Relaxed structures: TaVC

In TaVC, every C atom was replaced by N, Si or Ge. Each began in the structure of TaVC, and the atoms and the lattice relaxed within its symmetry.

TaVN (P3m1), relaxed in PBEsol (our DFT code):
{"group": "P3m1", "cell": {"a": 2.985, "c": 4.592}, "sites": [["N", "1a", 0, 0, 0.9822], ["Ta", "1b", "1/3", "2/3", 0.2585], ["V", "1c", "2/3", "1/3", 0.7593]]}

TaVN (P3m1), relaxed in LDA (VASP):
{"group": "P3m1", "cell": {"a": 2.97, "c": 4.563}, "sites": [["N", "1a", 0, 0, 0.9813], ["Ta", "1b", "1/3", "2/3", 0.2591], ["V", "1c", "2/3", "1/3", 0.7596]]}

TaVSi (P3m1), unstable to distortion according to a learned potential, relaxed in LDA (VASP):
{"group": "P3m1", "cell": {"a": 3.116, "c": 5.405}, "sites": [["Si", "1a", 0, 0, 0.9852], ["Ta", "1b", "1/3", "2/3", 0.3303], ["V", "1c", "2/3", "1/3", 0.6845]]}

TaVSi (P3m1), unstable to distortion according to a learned potential, relaxed in r2SCAN (our DFT code):
{"group": "P3m1", "cell": {"a": 3.209, "c": 5.327}, "sites": [["Si", "1a", 0, 0, 0.9853], ["Ta", "1b", "1/3", "2/3", 0.3217], ["V", "1c", "2/3", "1/3", 0.693]]}

TaVGe (P3m1), relaxed in LDA (VASP):
{"group": "P3m1", "cell": {"a": 3.112, "c": 5.615}, "sites": [["Ge", "1a", 0, 0, 0.9864], ["Ta", "1b", "1/3", "2/3", 0.3382], ["V", "1c", "2/3", "1/3", 0.6754]]}

TaVGe (P3m1), relaxed in r2SCAN (our DFT code):
{"group": "P3m1", "cell": {"a": 3.144, "c": 5.737}, "sites": [["Ge", "1a", 0, 0, 0.987], ["Ta", "1b", "1/3", "2/3", 0.3374], ["V", "1c", "2/3", "1/3", 0.6756]]}

TaVN (P3m1), held on the lattice of TaVC, relaxed in PBEsol (our DFT code):
{"group": "P3m1", "cell": {"a": 2.995, "c": 4.699}, "sites": [["N", "1a", 0, 0, 0.9824], ["Ta", "1b", "1/3", "2/3", 0.2567], ["V", "1c", "2/3", "1/3", 0.761]]}

TaVN (P3m1), held on the lattice of TaVC, relaxed in LDA (VASP):
{"group": "P3m1", "cell": {"a": 2.98, "c": 4.672}, "sites": [["N", "1a", 0, 0, 0.9815], ["Ta", "1b", "1/3", "2/3", 0.2572], ["V", "1c", "2/3", "1/3", 0.7613]]}

TaVN (P3m1), held on the lattice of TaVC, relaxed in r2SCAN (our DFT code):
{"group": "P3m1", "cell": {"a": 3.01, "c": 4.724}, "sites": [["N", "1a", 0, 0, 0.9833], ["Ta", "1b", "1/3", "2/3", 0.2584], ["V", "1c", "2/3", "1/3", 0.7583]]}
